Relaxed structures: TaS2

The amount of Sc in TaS2 was varied, by putting it in place of one Ta atom in cells of 36, 21 and 12 atoms. In each cell the atoms and the lattice relaxed.

TaS2 (R-3m), relaxed in vdW-DF-cx (VASP):
{"group": "R-3m", "cell": {"a": 3.329, "c": 18.09}, "sites": [["S", "6c", 0, 0, 0.2478], ["Ta", "3a", 0, 0, 0]]}

TaS2 (R-3m), relaxed in vdW-DF3-opt1 (Quantum ESPRESSO):
{"group": "R-3m", "cell": {"a": 3.339, "c": 18.062}, "sites": [["S", "6c", 0, 0, 0.248], ["Ta", "3a", 0, 0, 0]]}

TaS2 (R-3m), relaxed in optB88-vdW (CP2K):
{"group": "R-3m", "cell": {"a": 3.379, "c": 18.254}, "sites": [["S", "6c", 0, 0, 0.2494], ["Ta", "3a", 0, 0, 0]]}

Sc substituting for Ta in TaS2 (R-3m), 8.33% Sc, relaxed in r2SCAN+D3(BJ) (our DFT code):
{"group": "C2/m", "cell": {"a": 15.621, "b": 10.208, "c": 11.742, "beta": 129.46}, "sites": [["S", "4i", 0.1186, 0.5, 0.1874], ["S", "4i", 0.1199, 0, 0.9247], ["S", "4i", 0.1255, 0, 0.4385], ["S", "4i", 0.1363, 0.5, 0.6981], ["S", "8j", 0.1214, 0.1735, 0.1902], ["S", "8j", 0.122, 0.3345, 0.9344], ["S", "8j", 0.1259, 0.1698, 0.6836], ["S", "8j", 0.1281, 0.3341, 0.4437], ["Sc", "2a", 0, 0, 0], ["Ta", "2c", 0, 0, 0.5], ["Ta", "4g", 0, 0.3295, 0], ["Ta", "4h", 0, 0.3501, 0.5], ["Ta", "4i", 0.0013, 0.5, 0.7355], ["Ta", "8j", 0.0021, 0.1694, 0.7375]]}

Sc substituting for Ta in TaS2 (R-3m), 8.33% Sc, relaxed in rVV10 (our DFT code):
{"group": "C2/m", "cell": {"a": 15.758, "b": 10.329, "c": 11.891, "beta": 129.77}, "sites": [["S", "4i", 0.1195, 0.5, 0.1886], ["S", "4i", 0.1209, 0, 0.9263], ["S", "4i", 0.1267, 0, 0.4396], ["S", "4i", 0.1376, 0.5, 0.699], ["S", "8j", 0.1221, 0.1731, 0.191], ["S", "8j", 0.1233, 0.3347, 0.9359], ["S", "8j", 0.1279, 0.1694, 0.6853], ["S", "8j", 0.1295, 0.3339, 0.445], ["Sc", "2a", 0, 0, 0], ["Ta", "2c", 0, 0, 0.5], ["Ta", "4g", 0, 0.3291, 0], ["Ta", "4h", 0, 0.349, 0.5], ["Ta", "4i", 0.0013, 0.5, 0.7351], ["Ta", "8j", 0.0028, 0.1698, 0.7376]]}

Sc substituting for Ta in TaS2 (R-3m), 8.33% Sc, relaxed in vdW-DF3-opt1 (Quantum ESPRESSO):
{"group": "C2/m", "cell": {"a": 15.544, "b": 10.127, "c": 11.661, "beta": 129.52}, "sites": [["S", "4i", 0.1224, 0.5, 0.1906], ["S", "4i", 0.1227, 0, 0.9286], ["S", "4i", 0.1289, 0, 0.4426], ["S", "4i", 0.1352, 0.5, 0.6962], ["S", "8j", 0.1238, 0.1726, 0.1927], ["S", "8j", 0.1246, 0.3345, 0.937], ["S", "8j", 0.1292, 0.1687, 0.6875], ["S", "8j", 0.1308, 0.3341, 0.4461], ["Sc", "2a", 0, 0, 0], ["Ta", "2c", 0, 0, 0.5], ["Ta", "4g", 0, 0.3307, 0], ["Ta", "4h", 0, 0.3433, 0.5], ["Ta", "4i", 0.0005, 0.5, 0.7373], ["Ta", "8j", 0.0015, 0.1689, 0.7383]]}

Sc substituting for Ta in TaS2 (R-3m), 8.33% Sc, relaxed in HSE06+D3(BJ) (our DFT code):
{"group": "C2/m", "cell": {"a": 15.234, "b": 10.062, "c": 11.566, "beta": 130.08}, "sites": [["S", "4i", 0.123, 0.5, 0.1921], ["S", "4i", 0.1242, 0, 0.9283], ["S", "4i", 0.131, 0, 0.4427], ["S", "4i", 0.1422, 0.5, 0.7028], ["S", "8j", 0.1257, 0.1733, 0.1944], ["S", "8j", 0.1268, 0.3345, 0.9385], ["S", "8j", 0.1317, 0.17, 0.6879], ["S", "8j", 0.1336, 0.3342, 0.4485], ["Sc", "2a", 0, 0, 0], ["Ta", "2c", 0, 0, 0.5], ["Ta", "4g", 0, 0.3293, 0], ["Ta", "4h", 0, 0.3498, 0.5], ["Ta", "4i", 0.0019, 0.5, 0.7346], ["Ta", "8j", 0.0021, 0.1695, 0.7354]]}

Sc substituting for Ta in TaS2 (R-3m), 14.3% Sc, relaxed in r2SCAN+D3(BJ) (our DFT code):
{"group": "R-3", "cell": {"a": 9.046, "c": 18.125}, "sites": [["S", "6c", 0, 0, 0.2555], ["S", "18f", 0.0441, 0.8105, 0.417], ["S", "18f", 0.0519, 0.8059, 0.9175], ["Sc", "3a", 0, 0, 0], ["Ta", "18f", 0.0348, 0.7936, 0.6662]]}

Sc substituting for Ta in TaS2 (R-3m), 14.3% Sc, relaxed in rVV10 (our DFT code):
{"group": "R-3", "cell": {"a": 9.151, "c": 18.191}, "sites": [["S", "6c", 0, 0, 0.2544], ["S", "18f", 0.0446, 0.8106, 0.4179], ["S", "18f", 0.0513, 0.8061, 0.9167], ["Sc", "3a", 0, 0, 0], ["Ta", "18f", 0.0357, 0.7944, 0.6664]]}

Sc substituting for Ta in TaS2 (R-3m), 14.3% Sc, relaxed in vdW-DF3-opt1 (Quantum ESPRESSO):
{"group": "R-3", "cell": {"a": 8.969, "c": 18.025}, "sites": [["S", "6c", 0, 0, 0.2526], ["S", "18f", 0.045, 0.2347, 0.4185], ["S", "18f", 0.0507, 0.2449, 0.9159], ["Sc", "3a", 0, 0, 0], ["Ta", "18f", 0.038, 0.2403, 0.6666]]}

Sc substituting for Ta in TaS2 (R-3m), 14.3% Sc, relaxed in HSE06+D3(BJ) (our DFT code):
{"group": "R-3", "cell": {"a": 8.911, "c": 17.535}, "sites": [["S", "6c", 0, 0, 0.2527], ["S", "18f", 0.0433, 0.2326, 0.4205], ["S", "18f", 0.052, 0.2451, 0.9141], ["Sc", "3a", 0, 0, 0], ["Ta", "18f", 0.0334, 0.2416, 0.6659]]}

Sc substituting for Ta in TaS2 (R-3m), 25% Sc, relaxed in r2SCAN+D3(BJ) (our DFT code):
{"group": "R-3m", "cell": {"a": 6.906, "c": 17.901}, "sites": [["S", "6c", 0, 0, 0.2507], ["S", "18h", 0.0096, 0.5048, 0.2511], ["Sc", "3a", 0, 0, 0], ["Ta", "9e", 0, 0.5, 0]]}

Sc substituting for Ta in TaS2 (R-3m), 25% Sc, relaxed in rVV10 (our DFT code):
{"group": "R-3m", "cell": {"a": 6.989, "c": 17.954}, "sites": [["S", "6c", 0, 0, 0.2497], ["S", "18h", 0.0089, 0.5044, 0.2504], ["Sc", "3a", 0, 0, 0], ["Ta", "9e", 0, 0.5, 0]]}

Sc substituting for Ta in TaS2 (R-3m), 25% Sc, relaxed in vdW-DF-cx (VASP):
{"group": "R-3m", "cell": {"a": 6.841, "c": 17.83}, "sites": [["S", "6c", 0, 0, 0.2489], ["S", "18h", 0.0088, 0.5044, 0.2494], ["Sc", "3a", 0, 0, 0], ["Ta", "9e", 0, 0.5, 0]]}

Sc substituting for Ta in TaS2 (R-3m), 25% Sc, relaxed in vdW-DF3-opt1 (Quantum ESPRESSO):
{"group": "R-3m", "cell": {"a": 6.857, "c": 17.786}, "sites": [["S", "6c", 0, 0, 0.249], ["S", "18h", 0.0086, 0.5043, 0.2495], ["Sc", "3a", 0, 0, 0], ["Ta", "9e", 0, 0.5, 0]]}

Sc substituting for Ta in TaS2 (R-3m), 25% Sc, relaxed in r2SCAN+rVV10 (VASP):
{"group": "R-3m", "cell": {"a": 6.92, "c": 17.96}, "sites": [["S", "6c", 0, 0, 0.2509], ["S", "18h", 0.0099, 0.5049, 0.2512], ["Sc", "3a", 0, 0, 0], ["Ta", "9e", 0, 0.5, 0]]}

Sc substituting for Ta in TaS2 (R-3m), 25% Sc, relaxed in HSE06+D3(BJ) (our DFT code):
{"group": "R-3m", "cell": {"a": 6.805, "c": 17.314}, "sites": [["S", "6c", 0, 0, 0.2473], ["S", "18h", 0.0087, 0.5043, 0.2478], ["Sc", "3a", 0, 0, 0], ["Ta", "9e", 0, 0.5, 0]]}

Sc substituting for Ta in TaS2 (R-3m), 25% Sc, relaxed in optB88-vdW (CP2K):
{"group": "R-3m", "cell": {"a": 6.929, "c": 17.967}, "sites": [["S", "6c", 0, 0, 0.2502], ["S", "18h", 0.0092, 0.5046, 0.2507], ["Sc", "3a", 0, 0, 0], ["Ta", "9e", 0, 0.5, 0]]}
